Relaxed structures: Ti4VCN4

In Ti4VCN4, every V atom was replaced by Al or Mo. Each began in the structure of Ti4VCN4, and the atoms and the lattice relaxed within its symmetry.

Ti4VCN4 (R3m), relaxed in SCAN (VASP):
{"group": "R3m", "cell": {"a": 2.986, "c": 36.531}, "sites": [["C", "3a", 0, 0, 0.0983], ["N", "3a", 0, 0, 0.3009], ["N", "3a", 0, 0, 0.5001], ["N", "3a", 0, 0, 0.7001], ["N", "3a", 0, 0, 0.9001], ["Ti", "3a", 0, 0, 0.0012], ["Ti", "3a", 0, 0, 0.2004], ["Ti", "3a", 0, 0, 0.6001], ["Ti", "3a", 0, 0, 0.7981], ["V", "3a", 0, 0, 0.4006]]}

Ti4VCN4 (R3m), relaxed in PW91 (SIESTA):
{"group": "R3m", "cell": {"a": 3.0, "c": 36.711}, "sites": [["C", "3a", 0, 0, 0.0984], ["N", "3a", 0, 0, 0.3008], ["N", "3a", 0, 0, 0.5001], ["N", "3a", 0, 0, 0.7001], ["N", "3a", 0, 0, 0.9001], ["Ti", "3a", 0, 0, 0.001], ["Ti", "3a", 0, 0, 0.2004], ["Ti", "3a", 0, 0, 0.6002], ["Ti", "3a", 0, 0, 0.7984], ["V", "3a", 0, 0, 0.4005]]}

Ti4AlCN4 (R3m), relaxed in SCAN (VASP):
{"group": "R3m", "cell": {"a": 2.99, "c": 36.61}, "sites": [["Al", "3a", 0, 0, 0.5993], ["C", "3a", 0, 0, 0.901], ["N", "3a", 0, 0, 0.0998], ["N", "3a", 0, 0, 0.2994], ["N", "3a", 0, 0, 0.4998], ["N", "3a", 0, 0, 0.6994], ["Ti", "3a", 0, 0, 0.0003], ["Ti", "3a", 0, 0, 0.2016], ["Ti", "3a", 0, 0, 0.3992], ["Ti", "3a", 0, 0, 0.8001]]}

Ti4AlCN4 (R3m), relaxed in PW91 (SIESTA):
{"group": "R3m", "cell": {"a": 3.009, "c": 36.814}, "sites": [["Al", "3a", 0, 0, 0.4008], ["C", "3a", 0, 0, 0.0994], ["N", "3a", 0, 0, 0.3003], ["N", "3a", 0, 0, 0.5005], ["N", "3a", 0, 0, 0.7002], ["N", "3a", 0, 0, 0.9002], ["Ti", "3a", 0, 0, 0.2001], ["Ti", "3a", 0, 0, 0.6005], ["Ti", "3a", 0, 0, 0.7987], ["Ti", "3a", 0, 0, 0.9994]]}

Ti4MoCN4 (R3m), unstable to distortion according to a learned potential, relaxed in SCAN (VASP):
{"group": "R3m", "cell": {"a": 3.006, "c": 37.214}, "sites": [["C", "3a", 0, 0, 0.1013], ["Mo", "3a", 0, 0, 0.402], ["N", "3a", 0, 0, 0.2993], ["N", "3a", 0, 0, 0.5012], ["N", "3a", 0, 0, 0.6966], ["N", "3a", 0, 0, 0.9], ["Ti", "3a", 0, 0, 0.2013], ["Ti", "3a", 0, 0, 0.5995], ["Ti", "3a", 0, 0, 0.8002], ["Ti", "3a", 0, 0, 0.9987]]}

Ti4MoCN4 (R3m), unstable to distortion according to a learned potential, relaxed in PW91 (SIESTA):
{"group": "R3m", "cell": {"a": 3.02, "c": 37.369}, "sites": [["C", "3a", 0, 0, 0.1012], ["Mo", "3a", 0, 0, 0.4018], ["N", "3a", 0, 0, 0.2992], ["N", "3a", 0, 0, 0.5012], ["N", "3a", 0, 0, 0.6967], ["N", "3a", 0, 0, 0.9001], ["Ti", "3a", 0, 0, 0.2012], ["Ti", "3a", 0, 0, 0.5996], ["Ti", "3a", 0, 0, 0.8005], ["Ti", "3a", 0, 0, 0.9986]]}
